Relaxed structures: NbTi3Si3Ge

One point defect at a time was put into NbTi3Si3Ge: Si vacancy (site 2 of 3); Nb vacancy. The perfect cell has 32 atoms. Its lattice was held, and the atoms relaxed.

NbTi3Si3Ge (Pm), relaxed in r2SCAN+D3(BJ):
{"group": "Pm", "cell": {"a": 4.401, "b": 3.589, "c": 7.519, "beta": 90.5}, "sites": [["Ge", "1a", 0.5488, 0, 0.2553], ["Nb", "1b", 0.5501, 0.5, 0.9911], ["Si", "1a", 0.5585, 0, 0.7443], ["Si", "1b", 0.0495, 0.5, 0.7487], ["Si", "1b", 0.0506, 0.5, 0.2511], ["Ti", "1a", 0.0494, 0, 0.5003], ["Ti", "1a", 0.0506, 0, 0.0003], ["Ti", "1b", 0.5485, 0.5, 0.5089]]}

A neutral Si vacancy (site 2 of 3) in NbTi3Si3Ge (Pm), 32-atom cell, relaxed in PBEsol:
31
Lattice="4.4039 -7.163 0.0255 4.4039 7.163 0.0255 -4.36 0 7.5065" pbc="T T T"
Nb 1.955 1.793 0.03
Nb 6.359 1.789 0.055
Si 4.2 -5.373 1.915
Ge 2.004 -3.519 1.935
Si 4.193 -1.791 1.856
Ge 2.004 -0.062 1.935
Si 4.2 1.791 1.915
Ge 2.019 3.656 1.934
Ge 6.423 -0.075 1.959
Si 4.236 5.372 1.984
Ti 2.007 -5.375 3.754
Ti 4.211 -3.566 3.795
Ti -0.192 0.019 3.836
Ti 4.211 -0.016 3.795
Ti 2.007 1.793 3.754
Ti 2.005 -1.791 3.917
Ti 4.212 3.563 3.861
Ti 2.029 5.372 3.917
Si 1.984 -3.651 5.62
Si -2.375 0.067 5.6
Si 1.984 0.069 5.62
Si -0.193 1.82 5.646
Si 2.029 3.514 5.625
Si 4.215 -1.791 5.662
Si 4.211 1.762 5.671
Nb -2.382 -1.791 7.376
Nb 1.953 -1.791 7.39
Ti -0.205 -3.595 7.457
Ti -0.205 0.013 7.457
Ti -0.204 3.616 7.528
Ti 4.2 -0.034 7.553

A neutral Nb vacancy in NbTi3Si3Ge (Pm), 32-atom cell, relaxed in PBEsol (doubtful: the cell, or its vacuum, may be too small for this result):
31
Lattice="4.4039 -7.163 0.0255 4.4039 7.163 0.0255 -4.36 0 7.5065" pbc="T T T"
Ti 4.371 -3.46 0.027
Ti 4.371 -0.111 0.027
Ti 0.258 0.006 0.28
Ti 4.662 3.586 0.306
Ge 2.317 -3.541 1.789
Ge 2.317 -0.029 1.789
Ge 6.417 -0.037 1.813
Ge 2.013 3.629 1.787
Si 3.861 5.378 2.033
Si 3.951 -5.336 2.053
Si 4.092 -1.785 2.053
Si 3.951 1.765 2.053
Ti 1.563 -1.785 3.554
Ti 1.651 -5.368 3.663
Ti 1.651 1.797 3.663
Ti 1.702 5.378 3.743
Ti -0.577 0.047 3.882
Ti 3.826 3.545 3.907
Ti 3.831 -3.525 4.106
Ti 3.831 -0.046 4.106
Si 1.584 -3.496 5.446
Si 1.584 -0.075 5.446
Si -0.286 -1.785 5.642
Si -2.478 -0.026 5.624
Si 1.926 3.618 5.65
Si 0.168 -5.416 5.813
Si 0.168 1.845 5.813
Si 0.333 5.378 5.915
Nb 2.473 -1.785 7.196
Nb 2.432 1.649 7.314
Nb -1.972 1.944 7.289

A neutral Nb vacancy in NbTi3Si3Ge (Pm), 32-atom cell, relaxed in r2SCAN+D3(BJ) (doubtful: the cell, or its vacuum, may be too small for this result):
31
Lattice="4.4013 -7.178 0.0192 4.4013 7.178 0.0192 -4.368 0 7.4997" pbc="T T T"
Ti 4.442 -3.479 0.087
Ti 4.442 -0.1 0.087
Ti 0.271 0.007 0.3
Ti 4.673 3.593 0.319
Ge 2.134 3.616 1.745
Ge 2.33 -3.559 1.759
Ge 2.33 -0.019 1.759
Ge 6.536 -0.016 1.764
Si 3.851 5.389 2.045
Si 3.903 -5.362 2.074
Si 3.983 -1.789 2.078
Si 3.903 1.784 2.074
Ti 1.529 -1.789 3.524
Ti 1.601 -5.382 3.618
Ti 1.601 1.804 3.618
Ti 1.627 5.389 3.668
Ti -0.62 0.038 3.931
Ti 3.782 3.561 3.951
Ti 3.785 -3.552 4.112
Ti 3.785 -0.026 4.112
Si 1.568 -3.511 5.419
Si 1.568 -0.067 5.419
Si -2.567 -0.04 5.57
Si 1.834 3.64 5.589
Si -0.178 -1.789 5.696
Si 0.189 -5.419 5.813
Si 0.189 1.841 5.813
Si 0.316 5.389 5.913
Nb 2.467 -1.789 7.17
Nb 2.461 1.681 7.242
Nb -1.941 1.919 7.223
